Relaxed structures: HfTi7O16

A uniaxial stress strained HfTi7O16 along [001]. Positive strain is tensile. Indices refer to the conventional cell of the ordered crystal (P1). The atoms and the rest of the lattice relaxed, so that the only stress is the imposed one.

HfTi7O16 (P1), relaxed in r2SCAN (VASP):
24
Lattice="0.0074 5.192 -0.0008 9.2801 -0.0009 -0.0022 -0.0153 -0.0478 -5.4935" pbc="T T T"
Ti 1.127 0.667 -4.953
Ti 5.865 1.824 -4.952
O 6.789 0.132 -4.927
O 2.15 2.333 -4.848
O 0.073 4.189 -4.716
O 4.744 3.504 -4.641
O 4.811 0.891 -3.613
O 0.072 1.615 -3.583
O 6.79 2.742 -3.376
O 2.055 4.957 -3.395
Ti 1.165 3.271 -3.289
Ti 5.855 4.437 -3.268
O 7.15 0.169 -2.166
Hf 3.398 0.724 -2.207
Ti 8.071 1.863 -2.219
O 2.45 2.513 -2.093
O 9.148 3.522 -1.97
O 4.592 4.202 -1.908
O 9.187 0.932 -0.849
O 4.56 1.695 -0.785
O 7.161 2.768 -0.628
Ti 8.083 4.46 -0.56
O 2.505 4.99 -0.556
Ti 3.466 3.319 -0.455

HfTi7O16 (P1), relaxed in PBEsol (VASP):
24
Lattice="0.008 5.1682 -0.0001 9.2621 0.0002 -0.0003 -0.0164 -0.0483 -5.4791" pbc="T T T"
O 6.774 0.133 -4.922
Ti 1.121 0.665 -4.946
Ti 5.857 1.814 -4.941
O 2.146 2.319 -4.838
O 0.073 4.16 -4.711
O 4.735 3.498 -4.629
O 4.805 0.891 -3.599
O 0.069 1.6 -3.574
O 6.774 2.729 -3.363
O 2.045 4.933 -3.383
Ti 1.162 3.254 -3.275
Ti 5.842 4.418 -3.248
O 7.138 0.17 -2.167
Hf 3.386 0.72 -2.201
Ti 8.053 1.855 -2.219
O 2.444 2.508 -2.088
O 9.127 3.516 -1.971
O 4.585 4.176 -1.901
O 9.169 0.936 -0.844
O 4.551 1.684 -0.778
O 7.15 2.755 -0.621
Ti 8.07 4.438 -0.552
O 2.503 4.967 -0.547
Ti 3.463 3.303 -0.44

HfTi7O16 (P1), -2% uniaxial strain along [001], relaxed in r2SCAN (VASP):
24
Lattice="0.0069 5.2343 -0.0023 9.0947 -0.0016 0.0011 -0.017 -0.0466 -5.5309" pbc="T T T"
O 6.647 0.134 -4.968
Ti 1.103 0.68 -4.958
Ti 5.748 1.833 -4.954
O 2.095 2.356 -4.904
O 0.057 4.227 -4.753
O 4.639 3.533 -4.677
O 4.695 0.894 -3.634
O 0.06 1.63 -3.6
O 6.645 2.764 -3.379
O 2.012 4.999 -3.409
Ti 1.144 3.303 -3.342
Ti 5.74 4.469 -3.318
O 7.007 0.173 -2.188
Hf 3.323 0.732 -2.191
Ti 7.906 1.874 -2.199
O 2.41 2.538 -2.13
O 8.972 3.551 -1.987
O 4.509 4.239 -1.925
O 9.016 0.937 -0.849
O 4.482 1.712 -0.784
O 7.024 2.789 -0.613
Ti 7.922 4.489 -0.589
Ti 3.401 3.351 -0.49
O 2.457 5.026 -0.544

HfTi7O16 (P1), -2% uniaxial strain along [001], relaxed in PBEsol (VASP):
24
Lattice="0.0076 5.2119 -0.0018 9.0767 -0.0003 0.0029 -0.0181 -0.0469 -5.5172" pbc="T T T"
O 6.632 0.135 -4.964
Ti 1.097 0.679 -4.95
Ti 5.739 1.823 -4.943
O 2.09 2.342 -4.896
O 4.631 3.528 -4.667
O 0.058 4.2 -4.748
O 4.688 0.896 -3.621
O 0.057 1.616 -3.59
O 6.629 2.752 -3.366
O 2.003 4.977 -3.398
Ti 1.14 3.287 -3.328
Ti 5.727 4.45 -3.299
O 6.997 0.174 -2.19
Hf 3.312 0.728 -2.184
Ti 7.889 1.866 -2.197
O 2.405 2.533 -2.126
O 8.952 3.546 -1.988
O 4.502 4.214 -1.92
O 8.999 0.941 -0.844
O 4.474 1.701 -0.777
O 7.015 2.777 -0.606
Ti 7.908 4.469 -0.581
Ti 3.397 3.336 -0.475
O 2.455 5.005 -0.535

HfTi7O16 (P1), -1% uniaxial strain along [001], relaxed in r2SCAN (VASP):
24
Lattice="0.0069 5.213 -0.0015 9.1875 -0.0017 -0.0002 -0.0164 -0.0472 -5.5126" pbc="T T T"
Ti 1.115 0.673 -4.957
Ti 5.807 1.827 -4.953
O 6.718 0.133 -4.947
O 2.122 2.345 -4.876
O 4.69 3.519 -4.659
O 0.065 4.208 -4.735
O 4.753 0.892 -3.624
O 0.065 1.622 -3.592
O 6.717 2.752 -3.377
O 2.033 4.978 -3.402
Ti 1.155 3.287 -3.316
Ti 5.797 4.452 -3.292
O 7.078 0.17 -2.177
Hf 3.361 0.728 -2.199
Ti 7.989 1.868 -2.21
O 2.429 2.525 -2.111
O 9.06 3.536 -1.979
O 4.55 4.22 -1.916
O 9.101 0.934 -0.849
O 4.52 1.703 -0.785
O 7.092 2.778 -0.62
Ti 8.003 4.473 -0.574
O 2.48 5.008 -0.55
Ti 3.435 3.335 -0.472

HfTi7O16 (P1), -1% uniaxial strain along [001], relaxed in PBEsol (VASP):
24
Lattice="0.0077 5.19 -0.001 9.1694 -0.0003 0.0013 -0.0172 -0.0475 -5.4986" pbc="T T T"
O 6.703 0.133 -4.944
Ti 1.109 0.672 -4.949
Ti 5.798 1.818 -4.942
O 2.118 2.331 -4.868
O 0.065 4.18 -4.73
O 4.683 3.513 -4.648
O 4.746 0.894 -3.61
O 0.063 1.608 -3.582
O 6.701 2.74 -3.365
O 2.024 4.955 -3.391
Ti 1.152 3.271 -3.301
Ti 5.785 4.434 -3.273
O 7.067 0.171 -2.179
Hf 3.349 0.724 -2.193
Ti 7.971 1.86 -2.208
O 2.424 2.521 -2.108
O 9.04 3.531 -1.98
O 4.543 4.194 -1.911
O 9.084 0.939 -0.844
O 4.512 1.693 -0.777
O 7.082 2.766 -0.614
Ti 7.989 4.453 -0.566
Ti 3.43 3.32 -0.457
O 2.478 4.986 -0.542

HfTi7O16 (P1), +1% uniaxial strain along [001], relaxed in r2SCAN (VASP):
24
Lattice="0.0077 5.1714 0.0001 9.3731 -0.0006 -0.0035 -0.0148 -0.0485 -5.4742" pbc="T T T"
O 6.86 0.132 -4.905
Ti 1.139 0.66 -4.949
Ti 5.923 1.82 -4.949
O 2.177 2.321 -4.82
O 0.081 4.171 -4.698
O 4.796 3.49 -4.622
O 4.868 0.888 -3.602
O 0.078 1.607 -3.575
O 6.861 2.732 -3.373
O 2.076 4.936 -3.386
Ti 1.176 3.255 -3.263
Ti 5.913 4.421 -3.242
O 7.221 0.168 -2.154
Hf 3.434 0.72 -2.215
Ti 8.153 1.858 -2.228
O 2.47 2.501 -2.075
O 9.236 3.508 -1.961
O 4.634 4.186 -1.898
O 9.273 0.929 -0.849
O 4.599 1.687 -0.786
O 7.23 2.758 -0.634
O 2.53 4.971 -0.561
Ti 8.164 4.445 -0.546
Ti 3.5 3.303 -0.439

HfTi7O16 (P1), +1% uniaxial strain along [001], relaxed in PBEsol (VASP):
24
Lattice="0.0083 5.1472 0.0009 9.3546 0.0006 -0.0015 -0.0159 -0.0491 -5.4593" pbc="T T T"
O 6.844 0.132 -4.899
Ti 1.134 0.658 -4.942
Ti 5.915 1.809 -4.938
O 2.174 2.306 -4.808
O 0.081 4.142 -4.692
O 4.787 3.482 -4.608
O 4.861 0.888 -3.588
O 0.074 1.593 -3.566
O 6.843 2.718 -3.359
O 2.065 4.911 -3.374
Ti 1.173 3.238 -3.249
Ti 5.899 4.402 -3.222
O 7.209 0.169 -2.154
Hf 3.423 0.716 -2.208
Ti 8.135 1.85 -2.227
O 2.463 2.495 -2.068
O 9.215 3.501 -1.961
O 4.626 4.159 -1.891
O 9.255 0.933 -0.844
O 4.591 1.677 -0.78
O 7.219 2.745 -0.627
O 2.528 4.948 -0.552
Ti 8.151 4.423 -0.538
Ti 3.498 3.287 -0.424

HfTi7O16 (P1), +2% uniaxial strain along [001], relaxed in r2SCAN (VASP):
24
Lattice="0.0081 5.1507 0.001 9.4659 0 -0.0043 -0.0145 -0.0493 -5.4554" pbc="T T T"
O 6.929 0.132 -4.885
Ti 1.151 0.653 -4.945
Ti 5.981 1.815 -4.947
O 2.205 2.309 -4.791
O 0.088 4.153 -4.679
O 4.847 3.476 -4.603
O 4.926 0.886 -3.591
O 0.084 1.6 -3.567
O 6.932 2.722 -3.37
O 2.095 4.914 -3.377
Ti 1.188 3.239 -3.238
Ti 5.971 4.407 -3.218
Hf 3.47 0.715 -2.222
Ti 8.235 1.854 -2.236
O 7.292 0.167 -2.142
O 2.49 2.488 -2.056
O 9.323 3.494 -1.952
O 4.676 4.169 -1.89
O 9.358 0.927 -0.849
O 4.638 1.679 -0.787
O 7.299 2.749 -0.64
O 2.556 4.953 -0.565
Ti 8.246 4.431 -0.532
Ti 3.535 3.287 -0.423

HfTi7O16 (P1), +2% uniaxial strain along [001], relaxed in PBEsol (VASP):
24
Lattice="0.0089 5.1258 0.0017 9.4472 0.0015 -0.0037 -0.0148 -0.0498 -5.4403" pbc="T T T"
O 6.915 0.134 -4.88
Ti 1.146 0.65 -4.938
Ti 5.974 1.805 -4.936
O 2.202 2.293 -4.778
O 0.089 4.123 -4.673
O 4.839 3.468 -4.59
O 4.921 0.888 -3.576
O 0.082 1.584 -3.557
O 6.918 2.71 -3.36
O 2.087 4.888 -3.366
Ti 1.184 3.221 -3.223
Ti 5.957 4.387 -3.198
Hf 3.459 0.712 -2.216
Ti 8.217 1.846 -2.238
O 7.28 0.169 -2.143
O 2.483 2.481 -2.049
O 9.303 3.487 -1.952
O 4.669 4.141 -1.883
O 9.34 0.931 -0.845
O 4.629 1.668 -0.779
O 7.287 2.737 -0.637
O 2.553 4.928 -0.558
Ti 8.232 4.409 -0.525
Ti 3.53 3.27 -0.408

HfTi7O16 (P1), +2% uniaxial strain along [001], other dimensions held, relaxed in r2SCAN (VASP):
24
Lattice="0.0077 5.1923 -0.0011 9.4659 -0.0007 -0.0028 -0.0154 -0.0474 -5.4931" pbc="T T T"
Ti 1.145 0.657 -4.972
Ti 5.979 1.832 -4.972
O 6.924 0.137 -4.929
O 2.194 2.335 -4.842
O 0.085 4.198 -4.716
O 4.847 3.499 -4.642
O 4.925 0.888 -3.611
O 0.087 1.622 -3.586
O 6.926 2.743 -3.384
O 2.092 4.957 -3.396
Ti 1.19 3.268 -3.263
Ti 5.968 4.445 -3.244
O 7.298 0.169 -2.165
Hf 3.471 0.717 -2.225
Ti 8.234 1.871 -2.245
O 2.499 2.506 -2.09
O 9.324 3.515 -1.969
O 4.678 4.208 -1.911
O 9.358 0.928 -0.848
O 4.635 1.698 -0.786
O 7.304 2.771 -0.636
O 2.561 4.991 -0.565
Ti 8.243 4.469 -0.54
Ti 3.531 3.31 -0.428

HfTi7O16 (P1), +2% uniaxial strain along [001], other dimensions held, relaxed in PBEsol (VASP):
24
Lattice="0.0083 5.1683 -0.0002 9.4472 0.0003 -0.0005 -0.0167 -0.0482 -5.4789" pbc="T T T"
Ti 1.14 0.657 -4.966
Ti 5.971 1.82 -4.962
O 6.908 0.138 -4.925
O 2.189 2.32 -4.83
O 0.085 4.17 -4.71
O 4.836 3.491 -4.627
O 4.919 0.887 -3.596
O 0.082 1.608 -3.578
O 6.908 2.729 -3.371
O 2.081 4.933 -3.383
Ti 1.187 3.251 -3.248
Ti 5.955 4.425 -3.224
O 7.286 0.169 -2.167
Hf 3.459 0.714 -2.219
Ti 8.216 1.861 -2.246
O 2.491 2.499 -2.084
O 9.302 3.507 -1.968
O 4.67 4.181 -1.902
O 9.34 0.931 -0.843
O 4.626 1.688 -0.778
O 7.293 2.758 -0.628
O 2.558 4.969 -0.557
Ti 8.232 4.445 -0.532
Ti 3.53 3.295 -0.412
